Relaxed structures: GeO2

Biaxial strain was applied to GeO2 in the (001) plane. Positive strain is tensile. The atoms and the rest of the lattice relaxed, so that the only stress is the imposed one.

GeO2 (I-42d), relaxed in WC (Quantum ESPRESSO):
{"group": "I-42d", "cell": {"a": 5.076, "c": 7.492}, "sites": [["Ge", "4a", 0, 0, 0], ["O", "8d", 0.1533, 0.75, 0.125]]}

GeO2 (I-42d), relaxed in PBEsol+D3 (SIESTA):
{"group": "I-42d", "cell": {"a": 4.896, "c": 7.526}, "sites": [["Ge", "4a", 0, 0, 0], ["O", "8d", 0.1782, 0.75, 0.125]]}

GeO2 (I-42d), +1% biaxial strain in the (001) plane, relaxed in r2SCAN (VASP):
{"group": "I-42d", "cell": {"a": 5.109, "c": 7.468}, "sites": [["Ge", "4a", 0, 0, 0], ["O", "8d", 0.1458, 0.75, 0.125]]}

GeO2 (I-42d), +1% biaxial strain in the (001) plane, relaxed in PBEsol (GPAW):
{"group": "I-42d", "cell": {"a": 5.125, "c": 7.424}, "sites": [["Ge", "4a", 0, 0, 0], ["O", "8d", 0.1555, 0.75, 0.125]]}

GeO2 (I-42d), +1% biaxial strain in the (001) plane, relaxed in WC (Quantum ESPRESSO):
{"group": "I-42d", "cell": {"a": 5.126, "c": 7.419}, "sites": [["Ge", "4a", 0, 0, 0], ["O", "8d", 0.15, 0.75, 0.125]]}

GeO2 (I-42d), +1% biaxial strain in the (001) plane, relaxed in PBEsol+D3 (SIESTA):
{"group": "I-42d", "cell": {"a": 4.955, "c": 7.416}, "sites": [["Ge", "4a", 0, 0, 0], ["O", "8d", 0.175, 0.75, 0.125]]}

GeO2 (I-42d), +2% biaxial strain in the (001) plane, relaxed in r2SCAN (VASP):
{"group": "I-42d", "cell": {"a": 5.159, "c": 7.396}, "sites": [["Ge", "4a", 0, 0, 0], ["O", "8d", 0.1425, 0.75, 0.125]]}

GeO2 (I-42d), +2% biaxial strain in the (001) plane, relaxed in PBEsol (GPAW):
{"group": "I-42d", "cell": {"a": 5.176, "c": 7.353}, "sites": [["Ge", "4a", 0, 0, 0], ["O", "8d", 0.1521, 0.75, 0.125]]}

GeO2 (I-42d), +2% biaxial strain in the (001) plane, relaxed in WC (Quantum ESPRESSO):
{"group": "I-42d", "cell": {"a": 5.177, "c": 7.348}, "sites": [["Ge", "4a", 0, 0, 0], ["O", "8d", 0.1467, 0.75, 0.125]]}

GeO2 (I-42d), +2% biaxial strain in the (001) plane, relaxed in PBEsol+D3 (SIESTA):
{"group": "I-42d", "cell": {"a": 5.004, "c": 7.321}, "sites": [["Ge", "4a", 0, 0, 0], ["O", "8d", 0.1724, 0.75, 0.125]]}

GeO2 (I-42d), +3% biaxial strain in the (001) plane, relaxed in r2SCAN (VASP) (doubtful: two programs disagree under PBEsol):
{"group": "I-42d", "cell": {"a": 5.21, "c": 7.324}, "sites": [["Ge", "4a", 0, 0, 0], ["O", "8d", 0.1392, 0.75, 0.125]]}

GeO2 (I-42d), +3% biaxial strain in the (001) plane, relaxed in PBEsol (GPAW) (doubtful: two programs disagree under PBEsol):
{"group": "I-42d", "cell": {"a": 5.227, "c": 7.275}, "sites": [["Ge", "4a", 0, 0, 0], ["O", "8d", 0.149, 0.75, 0.125]]}

GeO2 (I-42d), +3% biaxial strain in the (001) plane, relaxed in WC (Quantum ESPRESSO):
{"group": "I-42d", "cell": {"a": 5.228, "c": 7.278}, "sites": [["Ge", "4a", 0, 0, 0], ["O", "8d", 0.1434, 0.75, 0.125]]}

GeO2 (I-42d), +3% biaxial strain in the (001) plane, relaxed in PBEsol+D3 (SIESTA):
{"group": "I-42d", "cell": {"a": 5.053, "c": 7.227}, "sites": [["Ge", "4a", 0, 0, 0], ["O", "8d", 0.1699, 0.75, 0.125]]}

GeO2 (I-42d), +3% biaxial strain in the (001) plane, other dimensions held, relaxed in r2SCAN (VASP):
{"group": "I-42d", "cell": {"a": 5.21, "c": 7.535}, "sites": [["Ge", "4a", 0, 0, 0], ["O", "8d", 0.1328, 0.75, 0.125]]}

GeO2 (I-42d), +3% biaxial strain in the (001) plane, other dimensions held, relaxed in PBEsol (GPAW):
{"group": "I-42d", "cell": {"a": 5.227, "c": 7.499}, "sites": [["Ge", "4a", 0, 0, 0], ["O", "8d", 0.1429, 0.75, 0.125]]}

GeO2 (I-42d), +3% biaxial strain in the (001) plane, other dimensions held, relaxed in WC (Quantum ESPRESSO):
{"group": "I-42d", "cell": {"a": 5.228, "c": 7.492}, "sites": [["Ge", "4a", 0, 0, 0], ["O", "8d", 0.1373, 0.75, 0.125]]}

GeO2 (I-42d), +3% biaxial strain in the (001) plane, other dimensions held, relaxed in PBEsol+D3 (SIESTA):
{"group": "I-42d", "cell": {"a": 5.053, "c": 7.505}, "sites": [["Ge", "4a", 0, 0, 0], ["O", "8d", 0.163, 0.75, 0.125]]}
